Relaxed structures from a DFT study of interstitial F in GaAs (F-43m)

They can include metastable forms and reference structures, such as a clean host or a free molecule. Learned potentials proposed many of the starting structures, and made any amorphous part.

A periodic cell (As27FGa27, charge +1), relaxed in r2SCAN:
55
Lattice="-8.502 0 8.502 0 8.502 8.502 -8.502 8.502 0" pbc="T T T"
Ga -5.659 2.856 2.829
Ga -5.701 8.491 2.829
Ga -2.889 0.024 2.901
Ga -8.538 5.647 2.898
As -4.248 4.284 4.243
As -9.908 9.943 4.25
As -7.106 7.088 4.26
Ga -5.331 0.376 5.392
Ga -2.731 2.961 5.642
Ga -8.499 2.82 5.696
Ga -11.337 5.655 5.713
Ga -5.678 5.679 5.665
Ga -8.516 8.512 5.67
Ga -2.867 8.497 5.667
Ga -5.694 11.322 5.666
F -14.891 8.198 6.899
As -7.09 4.253 7.079
As -9.923 7.089 7.088
As -4.272 7.089 7.093
As -7.102 9.922 7.093
As -12.605 10.075 7.083
As -9.876 12.824 7.145
Ga -5.684 2.833 8.476
Ga -8.511 5.663 8.492
Ga -2.889 5.681 8.534
Ga -11.342 8.504 8.479
Ga -5.682 8.511 8.506
Ga -8.51 11.316 8.525
Ga -2.837 11.316 8.499
Ga -0.192 8.467 8.649
Ga -5.658 14.049 8.591
As -9.927 4.246 9.898
As -12.79 7.098 9.883
As -7.1 7.085 9.906
As -15.6 9.874 9.87
As -9.947 9.92 9.926
As -4.261 9.918 9.927
As -12.787 12.736 9.928
As -7.127 12.721 9.982
As -10.036 15.553 10.051
Ga -8.503 2.808 11.282
Ga -11.361 5.673 11.285
Ga -5.703 5.672 11.317
Ga -8.505 8.501 11.311
Ga -11.364 11.332 11.348
As -9.961 7.107 12.71
As -12.783 9.907 12.747
As -7.107 9.965 12.703
As -15.594 12.723 12.716
As -9.949 12.718 12.795
As -12.771 15.55 12.781
Ga -8.563 5.635 14.03
As -9.931 9.883 15.587
As -12.773 12.725 15.589
As -15.971 15.213 15.917

A periodic cell (As64FGa64, charge +1), relaxed in r2SCAN:
129
Lattice="-11.336 0 11.336 0 11.336 11.336 -11.336 11.336 0" pbc="T T T"
Ga -2.814 2.816 0.045
Ga -5.684 5.648 0.064
Ga -8.558 8.527 0.08
Ga -2.81 0.054 2.798
Ga -2.831 5.668 2.842
Ga -11.321 8.521 2.842
Ga -5.67 8.506 2.845
Ga -5.671 2.822 2.863
Ga -8.516 5.667 2.866
As -9.888 9.943 4.248
As -12.729 12.788 4.242
As -4.25 4.253 4.257
As -7.083 7.086 4.259
Ga -13.82 8.871 5.38
Ga -11.217 11.456 5.641
Ga -8.501 2.821 5.685
Ga -2.821 2.848 5.668
Ga -11.316 5.664 5.709
Ga -5.664 5.67 5.676
Ga -8.487 8.514 5.67
Ga -2.832 8.502 5.674
Ga -16.986 11.332 5.695
Ga -5.664 11.34 5.674
F -14.873 8.181 6.883
As -7.08 4.247 7.087
As -9.894 7.088 7.09
As -4.248 7.088 7.091
As -7.077 9.925 7.093
As -12.596 10.068 7.078
As -15.578 12.765 7.084
As -9.854 12.822 7.106
As -12.748 15.594 7.092
Ga -11.327 2.819 8.514
Ga -8.49 5.659 8.509
Ga -11.317 8.504 8.48
Ga -5.662 8.504 8.508
Ga -19.835 11.326 8.508
Ga -14.169 11.338 8.48
Ga -8.491 11.34 8.508
Ga -2.827 11.335 8.512
Ga -5.663 14.144 8.523
Ga -17.003 14.169 8.507
Ga -11.34 14.178 8.512
Ga -14.169 17.007 8.508
Ga -8.543 17.004 8.534
Ga -11.337 19.842 8.514
Ga -14.147 5.538 8.613
As -9.916 4.249 9.917
As -12.77 7.101 9.898
As -7.083 7.088 9.92
As -15.584 9.884 9.891
As -9.92 9.924 9.916
As -4.247 9.924 9.926
As -18.416 12.745 9.915
As -12.753 12.742 9.918
As -7.087 12.749 9.94
As -15.581 15.583 9.92
As -9.937 15.579 9.948
As -12.75 18.423 9.926
Ga -11.338 5.676 11.313
Ga -5.668 5.662 11.324
Ga -14.182 8.495 11.344
Ga -8.498 8.508 11.33
Ga -2.824 8.511 11.336
Ga -22.662 11.347 11.341
Ga -16.993 11.321 11.315
Ga -11.337 11.332 11.339
Ga -5.658 11.337 11.347
Ga -19.831 14.167 11.329
Ga -14.167 14.163 11.332
Ga -8.508 14.166 11.356
Ga -11.347 17.012 11.355
As -9.923 7.092 12.734
As -15.582 12.739 12.739
As -18.416 15.586 12.745
As -15.584 18.421 12.735
As -12.741 4.271 12.753
As -15.589 7.085 12.769
As -18.41 9.931 12.76
As -12.756 9.914 12.751
As -7.085 9.924 12.757
As -9.925 12.748 12.765
As -21.244 12.763 12.754
As -4.255 12.767 12.761
As -12.755 15.581 12.761
As -7.104 15.57 12.798
As -9.941 18.419 12.793
As -12.743 21.263 12.755
Ga -8.508 5.671 14.142
Ga -5.652 8.499 14.142
Ga -17.003 14.154 14.145
Ga -14.182 17.009 14.146
Ga -11.314 2.861 14.161
Ga -11.341 8.493 14.165
Ga -14.175 11.327 14.168
Ga -8.503 11.332 14.18
Ga -19.814 11.36 14.168
Ga -11.339 14.167 14.182
As -15.589 21.317 15.522
As -12.751 7.085 15.594
As -15.587 9.921 15.596
As -9.927 9.913 15.584
As -12.757 12.744 15.587
As -7.084 12.732 15.611
As -18.406 12.772 15.599
As -21.236 15.608 15.588
As -15.568 15.567 15.562
As -9.927 15.577 15.613
As -18.438 18.448 15.56
As -12.725 18.395 15.58
Ga -17.061 16.951 16.887
Ga -8.521 8.501 17.01
Ga -11.339 11.329 17.007
Ga -19.804 14.212 17.001
Ga -14.171 14.153 17.008
Ga -22.668 17.006 17.007
As -12.752 9.919 18.429
As -9.92 12.738 18.428
As -15.583 12.751 18.431
As -12.755 15.568 18.427
As -21.259 18.423 18.43
As -18.419 21.228 18.425
As -18.403 15.612 18.466
As -15.962 18.056 18.774
Ga -17.187 19.817 20.004
As -12.754 12.756 21.27
As -15.614 15.525 21.337
As -21.255 21.255 21.269
As -18.533 18.379 21.389

A periodic cell (As27FGa27, charge +1), relaxed in HSE06:
55
Lattice="-8.502 0 8.502 0 8.502 8.502 -8.502 8.502 0" pbc="T T T"
F -8.043 10.065 2.321
Ga -2.817 0.032 2.81
Ga -5.658 2.841 2.833
Ga -2.807 5.628 2.843
Ga -8.466 5.677 2.798
Ga -0.328 3.091 3.164
As -7.075 7.133 4.198
As -4.26 4.257 4.266
As -10.065 9.926 4.405
Ga -5.67 5.722 5.634
Ga -8.511 14.118 5.635
Ga -8.477 8.532 5.66
Ga -5.646 11.295 5.655
Ga -2.956 2.849 5.791
As -7.106 4.305 7.033
As -9.894 7.087 7.05
As -4.234 7.097 7.072
As -7.073 9.931 7.087
As -9.932 12.756 7.097
As -12.832 9.858 7.162
Ga -5.629 3.014 8.458
Ga -8.485 5.701 8.496
Ga -2.795 5.724 8.508
Ga -11.29 8.476 8.499
Ga -5.647 8.511 8.486
Ga -8.499 11.341 8.495
Ga -2.815 11.297 8.486
As -15.215 9.611 9.55
As -9.921 4.26 9.876
As -12.662 6.987 9.876
As -7.071 7.108 9.903
As -9.905 9.915 9.908
As -4.247 9.931 9.911
As -7.063 12.746 9.899
As -12.703 12.807 9.936
As -9.856 15.641 9.908
Ga -5.662 5.701 11.313
Ga -13.993 8.386 11.32
Ga -8.495 8.499 11.328
Ga -11.301 11.341 11.318
As -9.902 7.067 12.739
As -12.712 9.914 12.72
As -7.073 9.914 12.735
As -9.889 12.774 12.723
As -12.716 15.588 12.722
As -15.536 12.75 12.751
Ga -5.664 8.473 14.117
Ga -8.485 11.338 14.132
Ga -11.315 14.164 14.146
Ga -11.313 8.492 14.151
As -15.537 15.474 15.484
As -9.879 9.914 15.552
As -12.711 12.716 15.551
Ga -8.47 8.375 16.812
Ga -14.133 14.115 16.971

A periodic cell (As27FGa27, net moment 1 μB), relaxed in HSE06:
55
Lattice="-8.502 0 8.502 0 8.502 8.502 -8.502 8.502 0" pbc="T T T"
F -8.129 9.957 2.306
Ga -2.825 0.035 2.837
Ga -5.661 2.852 2.836
Ga -8.483 5.681 2.814
Ga -0.267 3.004 3.086
As -7.096 7.134 4.224
As -4.253 4.276 4.254
As -10.056 9.944 4.396
Ga -5.674 5.724 5.633
Ga -11.321 5.668 5.653
Ga -8.502 8.538 5.668
Ga -2.918 2.875 5.757
As -7.095 4.305 7.042
As -9.914 7.096 7.072
As -4.232 7.097 7.073
As -12.787 9.936 7.116
As -7.077 9.932 7.09
As -9.918 12.777 7.09
Ga -5.641 2.982 8.475
Ga -8.487 5.702 8.49
Ga -2.795 5.722 8.514
Ga -11.336 8.498 8.495
Ga -5.646 8.516 8.489
Ga -8.502 11.353 8.498
As -15.008 9.436 9.352
As -9.906 4.25 9.875
As -12.675 7.003 9.907
As -7.072 7.111 9.908
As -9.909 9.918 9.903
As -4.247 9.935 9.918
As -12.708 12.805 9.931
As -7.069 12.76 9.905
As -9.886 15.637 9.928
Ga -11.298 5.631 11.32
Ga -5.657 5.698 11.318
Ga -14.063 8.423 11.324
Ga -8.496 8.509 11.332
Ga -11.313 11.338 11.322
As -9.895 7.061 12.737
As -12.717 9.906 12.73
As -7.066 9.918 12.745
As -15.536 12.727 12.726
As -9.899 12.765 12.736
As -12.738 15.596 12.744
Ga -8.485 11.338 14.149
Ga -16.981 14.114 14.122
Ga -11.305 8.49 14.152
Ga -14.143 11.302 14.16
Ga -14.163 16.995 14.166
As -15.569 15.491 15.5
As -9.882 9.907 15.564
As -12.722 12.73 15.563
Ga -16.973 16.915 16.894
Ga -11.316 11.305 16.985
Ga -14.14 14.15 16.977

A periodic cell (As27FGa27, charge -1), relaxed in HSE06:
55
Lattice="-8.502 0 8.502 0 8.502 8.502 -8.502 8.502 0" pbc="T T T"
Ga -0.017 0.015 0.017
Ga -2.851 2.85 0.032
Ga -5.688 5.685 0.038
Ga -2.845 0.047 2.846
Ga -5.684 2.846 2.849
Ga -2.848 5.68 2.849
Ga -0.034 2.848 2.85
Ga -8.501 5.681 2.85
Ga -5.679 8.51 2.854
As -4.264 4.263 4.268
As -7.098 7.101 4.268
As -9.925 9.93 4.275
Ga -5.689 0.046 5.691
Ga -2.847 2.845 5.687
Ga -8.506 2.852 5.682
Ga -5.683 5.679 5.686
Ga -0.038 5.684 5.69
Ga -8.52 8.503 5.718
Ga -2.853 8.51 5.68
As -7.103 4.266 7.106
As -9.968 7.052 7.06
As -4.265 7.101 7.103
As -12.76 9.93 7.112
As -7.075 9.941 7.08
As -9.928 12.761 7.11
Ga -5.681 2.849 8.506
Ga -8.512 5.722 8.521
Ga -2.847 5.68 8.502
Ga -11.318 8.494 8.506
Ga -5.716 8.5 8.527
Ga -8.506 11.314 8.511
As -9.93 4.269 9.931
As -12.767 7.103 9.937
As -15.6 9.937 9.939
As -9.929 9.923 9.937
As -4.272 9.932 9.927
As -12.752 12.755 9.879
As -7.105 12.763 9.932
As -9.936 15.601 9.939
As -7.046 7.044 9.982
Ga -8.498 8.491 11.322
Ga -11.373 11.377 11.375
Ga -14.072 14.082 11.467
As -9.934 7.103 12.769
As -12.76 9.896 12.762
As -7.109 9.932 12.765
As -15.675 12.764 12.777
F -12.794 12.825 12.788
As -9.882 12.76 12.758
As -12.766 15.697 12.772
Ga -14.125 11.42 14.125
Ga -11.454 14.098 14.088
As -9.937 9.938 15.601
As -15.601 15.601 15.602
As -12.775 12.767 15.672

A periodic cell (As27FGa27, charge +1), relaxed in DD-RSH-CAM:
55
Lattice="-8.502 0 8.502 0 8.502 8.502 -8.502 8.502 0" pbc="T T T"
F -8.053 10.042 2.304
Ga -2.816 0.033 2.815
Ga -5.66 2.838 2.833
Ga -2.8 5.608 2.846
Ga -8.462 5.682 2.795
Ga -0.313 3.039 3.142
As -7.078 7.156 4.185
As -4.266 4.252 4.271
As -10.085 9.924 4.423
Ga -5.67 5.743 5.618
Ga -8.513 14.09 5.623
Ga -8.482 8.534 5.662
Ga -5.639 11.289 5.657
Ga -2.987 2.845 5.819
As -7.115 4.329 7.014
As -9.902 7.093 7.053
As -4.227 7.098 7.069
As -7.072 9.928 7.089
As -9.938 12.748 7.101
As -12.874 9.848 7.203
Ga -5.643 3.076 8.472
Ga -8.491 5.707 8.495
Ga -2.776 5.742 8.509
Ga -11.296 8.473 8.509
Ga -5.643 8.509 8.484
Ga -8.499 11.338 8.498
Ga -2.814 11.293 8.482
As -15.21 9.649 9.541
As -9.909 4.242 9.873
As -12.66 6.974 9.882
As -7.068 7.106 9.903
As -9.903 9.912 9.911
As -4.247 9.929 9.912
As -7.064 12.744 9.9
As -12.682 12.829 9.946
As -9.841 15.663 9.909
Ga -5.661 5.704 11.32
Ga -13.99 8.404 11.305
Ga -8.494 8.493 11.329
Ga -11.295 11.342 11.321
As -9.897 7.053 12.735
As -12.702 9.914 12.721
As -7.073 9.911 12.736
As -15.533 12.723 12.734
As -9.885 12.783 12.721
As -12.718 15.592 12.729
Ga -11.303 8.484 14.146
Ga -5.673 8.468 14.124
Ga -8.485 11.34 14.127
Ga -11.316 14.165 14.148
As -9.877 9.915 15.545
As -15.543 15.456 15.478
As -12.709 12.714 15.55
Ga -8.452 8.389 16.806
Ga -14.132 14.113 16.971

A periodic cell (As27FGa27, net moment 1 μB), relaxed in DD-RSH-CAM:
55
Lattice="-8.502 0 8.502 0 8.502 8.502 -8.502 8.502 0" pbc="T T T"
F -8.131 9.946 2.304
Ga -2.825 0.035 2.845
Ga -5.66 2.849 2.832
Ga -8.484 5.688 2.815
Ga -0.243 2.959 3.058
As -4.255 4.278 4.249
As -7.098 7.141 4.227
As -10.059 9.944 4.403
Ga -8.485 2.836 5.65
Ga -5.671 5.73 5.631
Ga -14.165 8.497 5.672
Ga -8.508 8.534 5.671
Ga -2.923 2.882 5.761
As -7.095 4.313 7.037
As -9.924 7.098 7.075
As -4.237 7.105 7.078
As -12.796 9.942 7.126
As -7.076 9.932 7.085
As -9.913 12.778 7.09
Ga -5.646 2.994 8.48
Ga -8.491 5.7 8.488
Ga -2.791 5.729 8.51
Ga -11.344 8.502 8.5
Ga -5.653 8.516 8.495
Ga -8.498 11.351 8.497
As -15.011 9.438 9.357
As -9.894 4.239 9.87
As -12.677 7.004 9.912
As -7.074 7.1 9.909
As -9.911 9.923 9.903
As -4.241 9.933 9.917
As -12.702 12.814 9.93
As -7.072 12.764 9.909
As -9.889 15.645 9.93
Ga -11.289 5.623 11.317
Ga -5.655 5.695 11.323
Ga -14.063 8.426 11.334
Ga -8.492 8.513 11.327
Ga -11.316 11.338 11.323
As -9.887 7.063 12.728
As -12.714 9.906 12.738
As -7.066 9.921 12.746
As -15.534 12.712 12.712
As -9.894 12.762 12.731
As -12.74 15.597 12.753
Ga -16.979 14.103 14.11
Ga -11.3 8.484 14.151
Ga -14.14 11.306 14.161
Ga -11.318 14.166 14.151
As -15.573 15.489 15.496
As -9.886 9.907 15.564
As -12.723 12.737 15.565
Ga -16.978 16.916 16.893
Ga -11.317 11.308 16.982
Ga -14.143 14.155 16.981

A periodic cell (As27FGa27, charge -1), relaxed in DD-RSH-CAM:
55
Lattice="-8.502 0 8.502 0 8.502 8.502 -8.502 8.502 0" pbc="T T T"
Ga -0.021 0.016 0.02
Ga -2.852 2.852 0.034
Ga -5.689 5.687 0.041
Ga -2.846 0.053 2.846
Ga -5.687 2.845 2.846
Ga -0.04 2.849 2.848
Ga -8.497 5.684 2.85
Ga -2.85 5.68 2.85
Ga -5.682 8.506 2.853
As -4.264 4.258 4.27
As -7.101 7.107 4.276
As -9.919 9.928 4.281
Ga -5.691 0.051 5.694
Ga -8.503 2.85 5.685
Ga -5.682 5.679 5.686
Ga -0.042 5.686 5.69
Ga -8.521 8.503 5.729
Ga -2.852 8.506 5.682
Ga -11.345 11.345 5.69
As -9.976 7.039 7.048
As -7.104 4.273 7.108
As -4.271 7.107 7.107
As -12.756 9.927 7.118
As -7.063 9.949 7.069
As -9.923 12.757 7.116
Ga -5.684 2.847 8.503
Ga -8.511 5.733 8.521
Ga -2.846 5.682 8.498
Ga -11.307 8.492 8.502
Ga -5.729 8.498 8.528
Ga -8.505 11.302 8.509
As -9.929 4.278 9.927
As -12.761 7.109 9.933
As -15.602 9.938 9.941
As -9.935 9.927 9.945
As -4.278 9.93 9.921
As -12.751 12.753 9.876
As -7.111 12.759 9.928
As -9.94 15.601 9.943
As -7.033 7.03 9.993
Ga -8.493 8.486 11.312
Ga -11.375 11.378 11.378
Ga -14.065 14.075 11.47
As -9.932 7.108 12.763
As -12.761 9.893 12.763
As -7.113 9.93 12.761
As -15.678 12.765 12.775
F -12.791 12.82 12.789
As -9.877 12.759 12.757
As -12.767 15.701 12.771
Ga -14.12 11.427 14.118
Ga -11.455 14.095 14.081
As -9.939 9.94 15.603
As -15.603 15.603 15.604
As -12.775 12.772 15.671
